Relaxed structures: FeMnS3

In FeMnS3, every S atom was replaced by O or Se. Each began in the structure of FeMnS3, and the atoms and the lattice relaxed within its symmetry.

FeMnS3 (P21/m), spin-polarized, relaxed in PBEsol (GPAW):
{"group": "P2_1/m", "cell": {"a": 5.704, "b": 3.241, "c": 7.885, "beta": 101.65}, "sites": [["Fe", "2e", 0.2003, 0.75, 0.4811], ["Mn", "2e", 0.3682, 0.75, 0.8393], ["S", "2e", 0.0235, 0.25, 0.32], ["S", "2e", 0.254, 0.25, 0.0079], ["S", "2e", 0.4627, 0.25, 0.6488]]}
